Computed properties of InGa5Te6 (Cm)

The starting structure is that of GaTe (C2/m), with 1/6 of the Ga replaced by In in one ordered arrangement.

How was it computed?
GPAW relaxed the cell in PBE+D3(BJ), with GPAW's PBE PAW data sets, plane waves to 550 eV, Gaussian smearing of 0.02 eV, D3(BJ) dispersion. That geometry also served for the hybrid HSE06 (VASP).

Computing times, on virtual CPUs of a shared server
Method | k-points | One run
PBE+D3(BJ) (GPAW) | 6×6×2 | 3 min on 6 CPUs
r2SCAN+D4 (VASP) | 6×6×2 | not given
HSE06 (VASP) | 3×3×1 | not given
One run is the wall time to compute the 12-atom cell from scratch, at fixed geometry with those k-points, plus any analysis of its bands, orbitals and charges, which differs between methods.

The HSE06 k-mesh misses a band edge, which was reached by a step of 0.46 eV along the PBE+D3(BJ) bands. Spin-orbit coupling is left out of the properties listed below, though the crystal holds Te.

Where are the atoms?
data_InGa5Te6
_symmetry_space_group_name_H-M 'Cm'
_symmetry_Int_Tables_number 8
_cell_length_a 17.422
_cell_length_b 4.135
_cell_length_c 10.463
_cell_angle_alpha 90
_cell_angle_beta 103.49
_cell_angle_gamma 90
loop_
_atom_site_label
_atom_site_fract_x
_atom_site_fract_y
_atom_site_fract_z
Ga1 0.1337 0 0.4204
Ga2 0.8657 0 0.5764
Ga3 0.2418 0 0.3045
Ga4 0.5675 0 0.0803
Ga5 0.4407 0 0.9168
In1 0.754 0 0.701
Te1 0.1619 0 0.052
Te2 0.8504 0 0.9612
Te3 0.1419 0 0.6786
Te4 0.8425 0 0.3176
Te5 0.5382 0 0.3237
Te6 0.4617 0 0.6674

What does the calculation predict?
Property | Method and value
Band gap (eV) | PBE+D3(BJ) gives 0.71, HSE06 gives 1.31
Formation energy (eV/atom) | PBE+D3(BJ) gives −0.302
Volume per atom (Å³) | PBE+D3(BJ) gives 30.54

In PBE+D3(BJ) the gap is direct; the conduction edge is mainly Ga s, Te s and Te p.

What is known of its stability?
At 0 K, the machine-learned potential SevenNet-0+D3(BJ) finds no imaginary vibration in a supercell of 48 atoms.